Relaxed structures: In8Te2Se3S3

In In8Te2Se3S3, every In atom was replaced by Al or Ga. Each began in the structure of In8Te2Se3S3, and the atoms and the lattice relaxed within its symmetry.

In8Te2Se3S3 (Cm), relaxed in rev-vdW-DF2 (VASP):
{"group": "Cm", "cell": {"a": 17.005, "b": 4.082, "c": 14.073, "beta": 96.96}, "sites": [["In", "2a", 0.0008, 0, 0.4993], ["In", "2a", 0.1601, 0, 0.0264], ["In", "2a", 0.1617, 0.5, 0.7822], ["In", "2a", 0.1652, 0.5, 0.2683], ["In", "2a", 0.1664, 0, 0.5247], ["In", "2a", 0.4938, 0.5, 0.0056], ["In", "2a", 0.4958, 0, 0.7503], ["In", "2a", 0.4984, 0, 0.2497], ["S", "2a", 0.4295, 0.5, 0.1624], ["S", "2a", 0.4338, 0.5, 0.6547], ["S", "2a", 0.4356, 0, 0.4077], ["Se", "2a", 0.237, 0.5, 0.959], ["Se", "2a", 0.2416, 0, 0.1987], ["Se", "2a", 0.4191, 0, 0.9081], ["Te", "2a", 0.2519, 0, 0.7103], ["Te", "2a", 0.2555, 0.5, 0.4503]]}

Al8Te2Se3S3 (Cm), relaxed in rev-vdW-DF2 (VASP):
{"group": "Cm", "cell": {"a": 16.592, "b": 3.785, "c": 13.043, "beta": 96.1}, "sites": [["Al", "2a", 0.0005, 0.5, 0.7501], ["Al", "2a", 0.0029, 0.5, 0.2517], ["Al", "2a", 0.0055, 0, 0.501], ["Al", "2a", 0.1546, 0, 0.0254], ["Al", "2a", 0.1562, 0.5, 0.7818], ["Al", "2a", 0.1598, 0.5, 0.265], ["Al", "2a", 0.1613, 0, 0.5233], ["Al", "2a", 0.4984, 0.5, 0.0083], ["S", "2a", 0.4401, 0.5, 0.1664], ["S", "2a", 0.4442, 0.5, 0.6568], ["S", "2a", 0.4469, 0, 0.4112], ["Se", "2a", 0.2256, 0.5, 0.9563], ["Se", "2a", 0.2309, 0, 0.1947], ["Se", "2a", 0.4291, 0, 0.9109], ["Te", "2a", 0.2435, 0, 0.7085], ["Te", "2a", 0.2469, 0.5, 0.4463]]}

Ga8Te2Se3S3 (Cm), relaxed in rev-vdW-DF2 (VASP):
{"group": "Cm", "cell": {"a": 16.237, "b": 3.815, "c": 13.148, "beta": 96.38}, "sites": [["Ga", "2a", 0.0036, 0.5, 0.7509], ["Ga", "2a", 0.0055, 0.5, 0.252], ["Ga", "2a", 0.0093, 0, 0.5014], ["Ga", "2a", 0.1517, 0, 0.025], ["Ga", "2a", 0.1551, 0.5, 0.7808], ["Ga", "2a", 0.1578, 0.5, 0.2663], ["Ga", "2a", 0.1608, 0, 0.5234], ["Ga", "2a", 0.4999, 0.5, 0.0077], ["S", "2a", 0.4392, 0.5, 0.1657], ["S", "2a", 0.4441, 0.5, 0.6565], ["S", "2a", 0.4464, 0, 0.4111], ["Se", "2a", 0.2251, 0.5, 0.9564], ["Se", "2a", 0.2302, 0, 0.1949], ["Se", "2a", 0.4285, 0, 0.9103], ["Te", "2a", 0.2427, 0, 0.7085], ["Te", "2a", 0.2462, 0.5, 0.4468]]}
